Relaxed structures: S

In pure S, one S atom in 27 was replaced by P, Se or Sb. All runs used one cell of 27 atoms, in which the atoms and the lattice relaxed.

P substituting for S in S (P3221), 1 in 27, spin-polarized, relaxed in PBE (VASP):
27
Lattice="-0.0639 9.132 4.3942 -7.7968 -4.5015 4.3746 7.8765 -4.6213 4.3942" pbc="T T T"
P -0.316 0.552 1.463
S 0.545 -0.625 3.007
S 0.209 8.35 4.312
S 4.795 -0.782 4.403
S 2.27 3.755 4.357
S -3.028 3.876 4.399
S -0.895 -0.497 4.51
S 2.139 -3.855 5.811
S -3.018 5.367 5.843
S -3.056 -3.824 5.851
S 4.811 0.692 5.857
S -5.588 0.852 5.883
S -0.287 0.914 5.877
S 2.219 5.182 5.857
S -1.76 -4.56 7.295
S 3.433 -4.495 7.291
S 0.877 -0.038 7.312
S 6.096 -0.03 7.31
S -4.289 0.066 7.288
S -1.793 4.638 7.331
S 3.429 4.424 7.356
S 2.195 -5.209 8.797
S -0.386 -0.767 8.776
S 2.107 3.759 8.8
S -3.101 3.883 8.757
S -0.629 0.717 10.211
S 0.897 0.538 11.578
